Tetragonal Cs2Mg2PAs from first principles

Cs2Mg2PAs was built from Na2Mg2PAs (P4mm) by replacing Na by Cs.

Structure relaxed by r2SCAN in the program VASP. Also run on that structure: the hybrid HSE06 (VASP). Relaxed separately: PBEsol (VASP).

Computing times, on virtual CPUs of a shared AMD EPYC server
Method | k-points | One run
r2SCAN (VASP) | 5×5×3 | 88 s on 1 CPU
PBEsol (VASP) | 5×5×3 | 29 s on 1 CPU
SCAN (VASP) | 5×5×3 | 2.2 min on 1 CPU
DD-PBE0 (VASP) | 3×3×2 | 80 s on 1 CPU
HSE06 (VASP) | 4×4×2 | 2.7 min on 4 CPUs
One run is the wall time to compute the 6-atom cell from scratch, at fixed geometry with those k-points, plus any analysis of its bands, orbitals and charges, which differs between methods. One run of DD-PBE0 (VASP) leaves out the run for its permittivity. Semilocal runs correct the energies, forces and stresses of HSE06 (VASP) for a coarse k-mesh, and a single run's time leaves them out.

The formation energy's elemental references include orthorhombic P. For the thermal conductivity, force constants were fitted to randomly displaced supercells, with k-meshes of their own, for the phonons' Boltzmann equation with three-phonon, four-phonon and isotope scattering. The crystal is perfect, ordered and at its 0 K volume, and conduction and scattering by electrons are left out. With r2SCAN or PBEsol, half of about 90 measured crystals came within a fifth and nine in ten within a factor of 2, not counting the softest and most anharmonic, for which no value is given. Where no program gave Born charges under r2SCAN, PBEsol's were used, which in eleven tests changed a value by up to 4%. A random alloy can conduct several times less than an ordered one, and tens of times less if its masses differ widely. A learned potential lacks long-range dipole forces, and is typically 10 to 25% from DFT. The HSE06 k-mesh is coarse, which can put its gap about 0.05 eV off.

The crystal is tetragonal (P4mm). Its primitive cell in extended XYZ format, in Å:
6
Lattice="4.5737 0 0 0 4.5737 0 0 0 8.6475" pbc="T T T"
Cs 0 0 8.514
Cs 2.287 2.287 2.389
Mg 2.287 0 5.493
Mg 0 2.287 5.493
P 2.287 2.287 6.842
As 0 0 4.042

Method | Band gap (eV) | Formation energy (eV/atom) | Volume per atom (Å³) | Mean lattice thermal conductivity at 300 K (W/(m K))
r2SCAN | 1.61 | −0.808 | 30.15 | 2.28
HSE06 | 1.95 | n/a | n/a | n/a
PBEsol | 1.19 | −0.668 | 29.17 | n/a

In r2SCAN the gap is nearly direct; the valence edge is mainly As p and P p; the conduction edge is mainly Cs d and Mg s.

At 0 K, r2SCAN finds no imaginary vibration at the zone centre.